Tetragonal K2Mg2SbBi from first principles

This crystal was built from K2Ca2SbBi (P4mm) by replacing Ca by Mg, then rearranging the Sb and Bi atoms into a pattern of space group I-4m2.

How was it computed?
Structure relaxed by HSE06 in the program VASP. Relaxed separately: r2SCAN (VASP) and the machine-learned potential MACE-MPA-0.

Computing times, on virtual CPUs of a shared AMD EPYC server
Method | k-points | One run
HSE06 (VASP) | 2×2×2 | 9.3 min on 16 CPUs
r2SCAN (VASP) | 3×3×3 | 4.1 min on 4 CPUs
rSCAN (VASP) | 3×3×3 | 8.4 min on 2 CPUs
DD-PBE0 (VASP) | 2×2×2 | 3.3 min on 16 CPUs
MACE-MPA-0 | n/a | under 1 s on 1 CPU
One run is the wall time to compute the 24-atom cell from scratch, at fixed geometry with those k-points, plus any analysis of its bands, orbitals and charges, which differs between methods. One run of DD-PBE0 (VASP) leaves out the run for its permittivity. Semilocal runs correct the energies, forces and stresses of HSE06 (VASP) for a coarse k-mesh, and a single run's time leaves them out.

Spin-orbit coupling is left out of the properties listed below, though the crystal holds Bi and Sb. The HSE06 k-mesh is coarse, which can put its gap about 0.05 eV off.

What does the calculation predict?
Property | HSE06 | r2SCAN | MACE-MPA-0
Band gap (eV) | 1.40 | 1.37 | n/a
Formation energy (eV/atom) | −0.634 | −0.683 | −0.536
Volume per atom (Å³) | 32.87 | 32.75 | 33.67
Bulk modulus (GPa) | n/a | n/a | 22
Harmonic-mean electron mass (m_e) | n/a | 0.133 | n/a

In HSE06 the gap is direct in this ordered cell; the valence edge is mainly Bi p and Sb p; the conduction edge is mainly Bi s and Sb s. Local-orbital PBEsol in the program SIESTA disagrees on the band gap, giving 0.80 eV. PBEsol in the program VASP disagrees on the band gap, giving 0.84 eV.

What is known of its stability?
At 0 K, MACE-MPA-0 finds no imaginary vibration at the zone centre.

Where are the atoms?
The crystal is tetragonal, I-4m2 (No. 119), with a = 9.708 Å, c = 16.740 Å. Its sites are K 8i (0.254, 0, 0.3246), 8i (0, 0.246, 0.1743); Mg 8g (0.249, 0.249, 0), 2a (0, 0, 0), 4f (1/2, 0, 0.0001), 2b (0, 0, 1/2); Sb 8i (0.250, 0, 0.0984); Bi 8i (0, 1/4, 0.3969).